Relaxed structures: CaFeNiAs2

Films of CaFeNiAs2 with (100) faces were cut to different thicknesses. Each has the bulk's composition, and bare surfaces. The in-plane lattice was held at the bulk's, and all atoms relaxed.

CaFeNiAs2 (I-4m2), spin-polarized, not the ground state, relaxed in PBEsol:
{"group": "I-4m2", "cell": {"a": 3.973, "c": 10.198}, "sites": [["As", "4e", 0, 0, 0.3677], ["Ca", "2a", 0, 0, 0], ["Fe", "2d", 0, 0.5, 0.75], ["Ni", "2c", 0, 0.5, 0.25]]}

The (100) surface of CaFeNiAs2 (I-4m2), 4.0 Å film, spin-polarized, not the ground state, relaxed in r2SCAN:
10
Lattice="10.4955 0 0 0 4.0227 0 0 0 14.9863" pbc="T T F"
As 1.976 2.011 5.244
Fe 2.9 0 5.986
As 8.274 2.011 6.642
Ca 0.093 0 6.758
Ni 7.749 0 7.518
Ni 2.501 2.011 7.468
Ca 5.34 2.011 8.228
As 3.026 0 8.345
Fe 8.147 2.011 9
As 7.224 0 9.742

The (100) surface of CaFeNiAs2 (I-4m2), 4.0 Å film, spin-polarized, not the ground state, relaxed in PBEsol (doubtful: this method may have relaxed the cell to another structure than the given one):
10
Lattice="10.1981 0 0 0 3.9725 0 0 0 14.9863" pbc="T T F"
As 2.125 1.986 5.753
As 8.059 1.986 6.076
Fe 2.746 0 6.634
Ni 7.446 0 6.957
Ca 0.02 0 7.43
Ca 5.119 1.986 7.556
Ni 2.347 1.986 8.03
Fe 7.845 1.986 8.352
As 2.96 0 8.911
As 7.224 0 9.233

The (100) surface of CaFeNiAs2 (I-4m2), 6.0 Å film, spin-polarized, not the ground state, relaxed in r2SCAN:
15
Lattice="10.4955 0 0 0 4.0227 0 0 0 16.9727" pbc="T T F"
As 9.075 2.011 6.28
As 1.282 2.011 6.36
Ca 5.31 2.011 6.644
Fe 2.407 0 6.678
Ni 8.135 0 6.762
Ca 0.013 0 8.486
As 3.847 0 8.486
As 6.676 0 8.486
Ni 2.538 2.011 8.486
Fe 7.977 2.011 8.486
Ni 8.135 0 10.211
Fe 2.407 0 10.294
Ca 5.31 2.011 10.329
As 1.282 2.011 10.613
As 9.075 2.011 10.692

The (100) surface of CaFeNiAs2 (I-4m2), 6.0 Å film, spin-polarized, not the ground state, relaxed in PBEsol:
15
Lattice="10.1981 0 0 0 3.9725 0 0 0 16.9727" pbc="T T F"
As 1.34 1.986 6.342
As 8.813 1.986 6.387
Ca 5.1 1.986 6.554
Fe 2.376 0 6.734
Ni 7.853 0 6.752
As 3.773 0 8.486
As 6.459 0 8.486
Ca 10.193 0 8.486
Ni 2.521 1.986 8.486
Fe 7.674 1.986 8.486
Fe 2.376 0 10.239
Ni 7.853 0 10.22
Ca 5.1 1.986 10.419
As 1.34 1.986 10.631
As 8.813 1.986 10.585

The (100) surface of CaFeNiAs2 (I-4m2), 7.9 Å film, spin-polarized, not the ground state, relaxed in r2SCAN:
20
Lattice="10.4955 0 0 0 4.0227 0 0 0 18.959" pbc="T T F"
As 1.808 2.011 6.028
As 8.5 2.011 6.265
Fe 2.774 0 6.612
Ca 5.353 2.011 6.602
Ni 7.689 0 6.894
Ca 0.012 0 7.882
Ni 2.784 2.011 8.232
Fe 7.739 2.011 8.522
As 4.011 0 8.599
As 6.56 0 8.867
As 1.313 2.011 10.092
Fe 2.491 0 10.437
As 9.259 2.011 10.36
Ni 8.032 0 10.727
Ca 5.26 2.011 11.077
Ni 2.441 2.011 12.065
Fe 8.022 2.011 12.347
Ca 0.105 0 12.357
As 3.253 0 12.694
As 7.055 0 12.931

The (100) surface of CaFeNiAs2 (I-4m2), 7.9 Å film, spin-polarized, not the ground state, relaxed in PBEsol:
20
Lattice="10.1981 0 0 0 3.9725 0 0 0 18.959" pbc="T T F"
As 1.786 1.986 6.098
As 8.403 1.986 6.313
Ca 5.155 1.986 6.526
Fe 2.711 0 6.652
Ni 7.508 0 6.832
Ca 0.016 0 8.003
Ni 2.609 1.986 8.344
Fe 7.534 1.986 8.501
As 3.8 0 8.615
As 6.369 0 8.756
As 1.27 1.986 10.203
As 8.899 1.986 10.344
Fe 2.435 0 10.458
Ni 7.708 0 10.615
Ca 5.115 1.986 10.956
Ni 2.409 1.986 12.127
Fe 7.81 1.986 12.307
Ca 0.056 0 12.433
As 3.304 0 12.646
As 6.885 0 12.861
